Relaxed structures: EuMnO2

In EuMnO2, every Eu atom was replaced by Ca, Ba, Yb or Pb. Each began in the structure of EuMnO2, and the atoms and the lattice relaxed within its symmetry.

CaMnO2 (R-3m), spin-polarized, not the ground state, relaxed in PBE (VASP):
{"group": "R-3m", "cell": {"a": 3.311, "c": 15.853}, "sites": [["Ca", "3b", 0, 0, 0.5], ["Mn", "3a", 0, 0, 0], ["O", "6c", 0, 0, 0.2548]]}

CaMnO2 (R-3m), held on the lattice of EuMnO2, spin-polarized, relaxed in PBE (VASP):
{"group": "R-3m", "cell": {"a": 3.422, "c": 16.059}, "sites": [["Ca", "3b", 0, 0, 0.5], ["Mn", "3a", 0, 0, 0], ["O", "6c", 0, 0, 0.2546]]}
